AgGaCl4 (C2/m)

AgGaCl4 was derived from CuInCl4 (C2/m; itself made from MgCl2 by substitution) by replacing In by Ga, then replacing Cu by Ag.

Method
VASP relaxed the cell in PBE+D3(BJ), with PBE PAW potentials (Cl, Ga_d, Ag), a 520 eV cutoff, Gaussian smearing of 0.02 eV. A copy was also relaxed with the machine-learned potential MACE-MPA-0+D3(BJ).

Computing times, on virtual CPUs of a shared server
Method | k-points | One run
PBE+D3(BJ) (VASP) | 8×8×4 | 4.3 min on 2 CPUs
MACE-MPA-0+D3(BJ) | n/a | under 1 s on 1 CPU
One run is the wall time to compute the 6-atom cell from scratch, at fixed geometry with those k-points, plus any analysis of its bands, orbitals and charges, which differs between methods.

Properties
Property | PBE+D3(BJ) | MACE-MPA-0+D3(BJ)
Band gap (eV) | 1.92 | n/a
Formation energy (eV/atom) | −0.919 | −1.021
Volume per atom (Å³) | 23.00 | 23.74
Bulk modulus (GPa) | n/a | 19
Harmonic-mean electron mass (m_e) | 0.488 | n/a
Harmonic-mean hole mass (m_e) | 1.50 | n/a

In PBE+D3(BJ) the gap is indirect; the valence edge is mainly Ag d and Cl p; the conduction edge is mainly Ga s and Cl p.

Stability
At 0 K, MACE-MPA-0+D3(BJ) finds a vibration that is very soft or unstable.

Structure
Monoclinic, C2/m (No. 12), with a = 11.772 Å, b = 3.602 Å, c = 6.729 Å, β = 104.7°
Cl 4i (0.3776, 0, 0.173), 4i (0.1196, 0, 0.405)
Ag 2a (0, 0, 0)
Ga 2d (0, 1/2, 1/2)

Ga has 6 Cl at 2.30 to 2.47 Å; Ag has 6 Cl at 2.73 to 2.74 Å.